Relaxed structures: LaBi3O8

In LaBi3O8, every Bi atom was replaced by P, As or Sb. Each began in the structure of LaBi3O8, and the atoms and the lattice relaxed within its symmetry.

LaBi3O8 (Cm), unstable to distortion according to a learned potential, relaxed in PBEsol (VASP):
{"group": "Cm", "cell": {"a": 15.426, "b": 4.137, "c": 5.588, "beta": 90.48}, "sites": [["Bi", "2a", 0.0854, 0.5, 0.2912], ["Bi", "2a", 0.3112, 0.5, 0.3464], ["Bi", "2a", 0.4134, 0, 0.788], ["La", "2a", 0.1814, 0, 0.8392], ["O", "2a", 0.0405, 0.5, 0.9216], ["O", "2a", 0.1062, 0, 0.2557], ["O", "2a", 0.1801, 0.5, 0.5673], ["O", "2a", 0.1991, 0.5, 0.0766], ["O", "2a", 0.3, 0, 0.558], ["O", "2a", 0.3226, 0, 0.0581], ["O", "2a", 0.3968, 0.5, 0.7373], ["O", "2a", 0.4633, 0, 0.4275]]}

LaSb3O8 (Cm), held on the lattice of LaBi3O8, relaxed in PBEsol (VASP):
{"group": "Cm", "cell": {"a": 15.426, "b": 4.137, "c": 5.588, "beta": 90.48}, "sites": [["La", "2a", 0.1862, 0, 0.8502], ["O", "2a", 0.026, 0.5, 0.9534], ["O", "2a", 0.1019, 0, 0.2554], ["O", "2a", 0.1806, 0.5, 0.551], ["O", "2a", 0.1922, 0.5, 0.0799], ["O", "2a", 0.3064, 0, 0.5444], ["O", "2a", 0.3265, 0, 0.0221], ["O", "2a", 0.3936, 0.5, 0.7114], ["O", "2a", 0.4806, 0, 0.4669], ["Sb", "2a", 0.0861, 0.5, 0.2825], ["Sb", "2a", 0.3063, 0.5, 0.3765], ["Sb", "2a", 0.4136, 0, 0.7731]]}
